Relaxed structures: BiInO3

Biaxial strain was applied to BiInO3 in the (010) plane. Positive strain is tensile. The atoms and the rest of the lattice relaxed, so that the only stress is the imposed one.

BiInO3 (Pna21), +0.5% biaxial strain in the (010) plane, relaxed in HSE06 (doubtful: two programs disagree under PBEsol):
{"group": "Pna2_1", "cell": {"a": 5.966, "b": 5.584, "c": 8.563}, "sites": [["Bi", "4a", 0.0667, 0.007, 0.5069], ["In", "4a", 0.0041, 0.505, 0.7252], ["O", "4a", 0.0472, 0.6099, 0.9634], ["O", "4a", 0.1694, 0.1659, 0.7235], ["O", "4a", 0.2038, 0.1987, 0.1455]]}

BiInO3 (Pna21), +0.5% biaxial strain in the (010) plane, relaxed in PBEsol (doubtful: two programs disagree under PBEsol):
{"group": "Pna2_1", "cell": {"a": 5.992, "b": 5.606, "c": 8.372}, "sites": [["Bi", "4a", 0.0611, 0.0009, 0.4998], ["In", "4a", 0.0003, 0.4993, 0.2234], ["O", "4a", 0.0496, 0.6136, 0.9651], ["O", "4a", 0.1625, 0.1592, 0.7332], ["O", "4a", 0.2079, 0.1975, 0.1431]]}

BiInO3 (Pna21), +0.5% biaxial strain in the (010) plane, relaxed in r2SCAN (doubtful: two programs disagree under PBEsol):
{"group": "Pna2_1", "cell": {"a": 5.994, "b": 5.6, "c": 8.479}, "sites": [["Bi", "4a", 0.0636, 0.0049, 0.5035], ["In", "4a", 0.0027, 0.5029, 0.7238], ["O", "4a", 0.0458, 0.6106, 0.9645], ["O", "4a", 0.1681, 0.1632, 0.7271], ["O", "4a", 0.2036, 0.1963, 0.1458]]}

BiInO3 (Pna21), +1% biaxial strain in the (010) plane, relaxed in HSE06 (doubtful: two programs disagree under PBEsol):
{"group": "Pna2_1", "cell": {"a": 5.995, "b": 5.562, "c": 8.606}, "sites": [["Bi", "4a", 0.0685, 0.007, 0.5076], ["In", "4a", 0.0046, 0.5057, 0.7255], ["O", "4a", 0.0473, 0.6098, 0.9631], ["O", "4a", 0.1705, 0.1663, 0.7225], ["O", "4a", 0.2028, 0.1982, 0.1458]]}

BiInO3 (Pna21), +1% biaxial strain in the (010) plane, relaxed in PBEsol (doubtful: two programs disagree under PBEsol):
{"group": "Pna2_1", "cell": {"a": 6.022, "b": 5.582, "c": 8.414}, "sites": [["Bi", "4a", 0.0628, 0.001, 0.5007], ["In", "4a", 0.0001, 0.5013, 0.7236], ["O", "4a", 0.0497, 0.613, 0.9649], ["O", "4a", 0.1634, 0.1594, 0.732], ["O", "4a", 0.2068, 0.1967, 0.1434]]}

BiInO3 (Pna21), +1% biaxial strain in the (010) plane, relaxed in r2SCAN (doubtful: two programs disagree under PBEsol):
{"group": "Pna2_1", "cell": {"a": 6.024, "b": 5.577, "c": 8.521}, "sites": [["Bi", "4a", 0.0652, 0.0049, 0.5042], ["In", "4a", 0.0031, 0.5034, 0.724], ["O", "4a", 0.0459, 0.6103, 0.9643], ["O", "4a", 0.1691, 0.1634, 0.7261], ["O", "4a", 0.2026, 0.1956, 0.146]]}

BiInO3 (Pna21), +1.5% biaxial strain in the (010) plane, relaxed in HSE06 (doubtful: two programs disagree under PBEsol):
{"group": "Pna2_1", "cell": {"a": 6.025, "b": 5.539, "c": 8.649}, "sites": [["Bi", "4a", 0.0701, 0.007, 0.5082], ["In", "4a", 0.0051, 0.5063, 0.7259], ["O", "4a", 0.0475, 0.6099, 0.9628], ["O", "4a", 0.1716, 0.1668, 0.7217], ["O", "4a", 0.2017, 0.1976, 0.146]]}

BiInO3 (Pna21), +1.5% biaxial strain in the (010) plane, relaxed in PBEsol (doubtful: two programs disagree under PBEsol):
{"group": "Pna2_1", "cell": {"a": 6.052, "b": 5.557, "c": 8.455}, "sites": [["Bi", "4a", 0.0646, 0.001, 0.5015], ["In", "4a", 0.0005, 0.5018, 0.7238], ["O", "4a", 0.0497, 0.6124, 0.9648], ["O", "4a", 0.1643, 0.1596, 0.7309], ["O", "4a", 0.2058, 0.196, 0.1436]]}

BiInO3 (Pna21), +1.5% biaxial strain in the (010) plane, relaxed in r2SCAN (doubtful: two programs disagree under PBEsol):
{"group": "Pna2_1", "cell": {"a": 6.054, "b": 5.553, "c": 8.563}, "sites": [["Bi", "4a", 0.0669, 0.0049, 0.5049], ["In", "4a", 0.0035, 0.504, 0.7243], ["O", "4a", 0.0459, 0.61, 0.964], ["O", "4a", 0.1701, 0.1638, 0.7251], ["O", "4a", 0.2015, 0.1949, 0.1463]]}

BiInO3 (Pna21), +1.5% biaxial strain in the (010) plane, other dimensions held, relaxed in HSE06 (doubtful: two programs disagree under PBEsol):
{"group": "Pna2_1", "cell": {"a": 6.025, "b": 5.608, "c": 8.649}, "sites": [["Bi", "4a", 0.0704, 0.0093, 0.5096], ["In", "4a", 0.006, 0.507, 0.7253], ["O", "4a", 0.0488, 0.6095, 0.9625], ["O", "4a", 0.1723, 0.1697, 0.7214], ["O", "4a", 0.203, 0.201, 0.1458]]}

BiInO3 (Pna21), +1.5% biaxial strain in the (010) plane, other dimensions held, relaxed in PBEsol (doubtful: two programs disagree under PBEsol):
{"group": "Pna2_1", "cell": {"a": 6.052, "b": 5.631, "c": 8.455}, "sites": [["Bi", "4a", 0.064, 0.0033, 0.5032], ["In", "4a", 0.0011, 0.5023, 0.7233], ["O", "4a", 0.0508, 0.6122, 0.9645], ["O", "4a", 0.1645, 0.1622, 0.7305], ["O", "4a", 0.2073, 0.1993, 0.1431]]}

BiInO3 (Pna21), +1.5% biaxial strain in the (010) plane, other dimensions held, relaxed in r2SCAN (doubtful: two programs disagree under PBEsol):
{"group": "Pna2_1", "cell": {"a": 6.054, "b": 5.625, "c": 8.563}, "sites": [["Bi", "4a", 0.0667, 0.0072, 0.5064], ["In", "4a", 0.0043, 0.5046, 0.7237], ["O", "4a", 0.047, 0.6096, 0.9638], ["O", "4a", 0.1706, 0.1665, 0.7247], ["O", "4a", 0.2029, 0.1981, 0.146]]}
